Cr2Mn3In (P4/mmm)

This crystal was derived from Cr2Mn3Al (P4/mmm) by replacing Al by In.

How was it computed?
We optimised the atoms and lattice with plane-wave r2SCAN in VASP, keeping the symmetry. We then ran the hybrid HSE06 (VASP) on the result. For comparison we relaxed it with PBEsol (GPAW).

Computing times, on virtual CPUs of a shared Intel Xeon server
Method | k-points | One run
r2SCAN (VASP) | 13×13×4 | not given
r2SCAN (GPAW) | 13×13×4 | 2.4 min on 8 CPUs
PBEsol (GPAW) | 13×13×4 | 79 s on 4 CPUs
HSE06 (VASP) | 12×12×4 | not given
RPA@r2SCAN (VASP) | n/a | not given
One run is the wall time to compute the 6-atom cell from scratch, at fixed geometry with those k-points, plus any analysis of its bands, orbitals and charges, which differs between methods. HSE06 (VASP) takes its exact exchange from every second k-point along each axis. The RPA's time for a cell covers about twenty starts of its program, on the primitive cell and several k-meshes, which count as one run.

The properties listed below are for a state with no moment on Cr or Mn. The formation energy's elemental references include antiferromagnetic fcc Mn. HSE06 tends to make a metal's bands too wide and its moments too large, so a GGA is often nearer to measurement. The density of states is a broadened average over interpolated bands, and can be 20% or more from the value at the Fermi level itself.

Where are the atoms?
{"space_group": "P4/mmm (No. 123)", "abc_angstrom": [2.843, 2.843, 9.147], "angles": [90, 90, 90], "sites": [["In", "1b", 0, 0, 0.5], ["Cr", "2g", 0, 0, 0.1563], ["Mn", "1c", 0.5, 0.5, 0], ["Mn", "2h", 0.5, 0.5, 0.288]]}

What is known of its stability?
At 0 K, the machine-learned potential MACE-MPA-0 finds no imaginary vibration in a supercell of 24 atoms. In r2SCAN it is unstable against its elements. The RPA's numerical error is about 5 meV per atom in a crystal with a clear gap and 15 in one without, or at times three times that, so it doesn't resolve smaller differences. Its formation energies count from magnetic elements whose own energies can be 0.1 to 0.2 eV per atom off. In RPA@r2SCAN (VASP), at the r2SCAN geometry, this crystal's formation energy from the elements is 0.109 eV/atom.

What does the calculation predict?
Property | r2SCAN | HSE06 | PBEsol
Formation energy (eV/atom) | 0.417 | n/a | n/a
Volume per atom (Å³) | 12.32 | n/a | 12.19
Density of states within 0.4 eV of E_F (states/eV per atom) | 0.79 | 0.31 | 1.04

It has no band gap in r2SCAN, and the states at the Fermi level are mainly Mn d and Cr d. It has none in HSE06 either. The machine-learned potential MACE-MPA-0 disagrees on the formation energy, giving 0.086 eV/atom. SOGGA in the program VASP disagrees on the formation energy, giving 0.088 eV/atom.